Computed properties of Ti2CuAs4 (P-4m2)

Ti2CuAs4 was derived from Zr2CuAs4 (P-4m2) by replacing Zr by Ti.

r2SCAN: meta-GGA DFT (our DFT code), gave the structure
HSE06: hybrid DFT (our DFT code), at the r2SCAN geometry
PBEsol: plane-wave DFT (our DFT code), relaxed for itself
MACE-MPA-0: machine-learned potential, relaxed for itself

Computing times, on virtual CPUs of a shared AMD EPYC server
Method | k-points | One run
r2SCAN (our DFT code) | 10×10×4 | 1.7 min on 1 CPU
PBEsol (our DFT code) | 10×10×4 | 60 s on 1 CPU
LAK (VASP) | 10×10×4 | not given
TASK (VASP) | 10×10×4 | not given
HSE06 (our DFT code) | 8×8×3 | 70 s on 4 CPUs
MACE-MPA-0 | n/a | under 1 s on 1 CPU
One run is the wall time to compute the 7-atom cell from scratch, at fixed geometry with those k-points, plus any analysis of its bands, orbitals and charges, which differs between methods.

The resistivity is only the part that phonons cause in a perfect, ordered crystal, by the Boltzmann equation with harmonic phonons and no thermal expansion. In tests, half of 74 compounds measured 1.1 to 2 times r2SCAN's value, or 1.2 to 2.1 times PBEsol's, in part from their defects. A quarter measured more, carbides often several times as much, and a few about a third less than was computed. The mean over directions is the inverse of the mean conductivity, and is near a polycrystal's value. HSE06 tends to make a metal's bands too wide and its moments too large, so a GGA is often nearer to measurement. The density of states is a broadened average over interpolated bands, and can be 20% or more from the value at the Fermi level itself.

The crystal is tetragonal (P-4m2). Its primitive cell in extended XYZ format, in Å:
7
Lattice="3.6462 0 0 0 3.6462 0 0 0 8.9002" pbc="T T T"
Cu 0 0 0
As 1.823 1.823 4.45
As 0 0 4.45
As 0 1.823 7.384
As 1.823 0 1.517
Ti 0 1.823 2.457
Ti 1.823 0 6.443

At 0 K, r2SCAN finds no imaginary vibration in a supercell of 224 atoms.

Property | r2SCAN | HSE06 | PBEsol | MACE-MPA-0
Formation energy (eV/atom) | −0.526 | n/a | −0.507 | −0.487
Volume per atom (Å³) | 16.90 | n/a | 16.40 | 16.76
Resistivity from phonons at 300 K (mean over directions), in μΩ cm | 34.3 | n/a | 36.4 | n/a
Bulk modulus (GPa) | n/a | n/a | 116 | 103
Density of states at E_F (states/eV per atom) | 0.32 | 0.22 | 0.40 | n/a
Shear modulus (GPa) | n/a | n/a | 49 | 49

It has no band gap in r2SCAN. It has none in HSE06 either.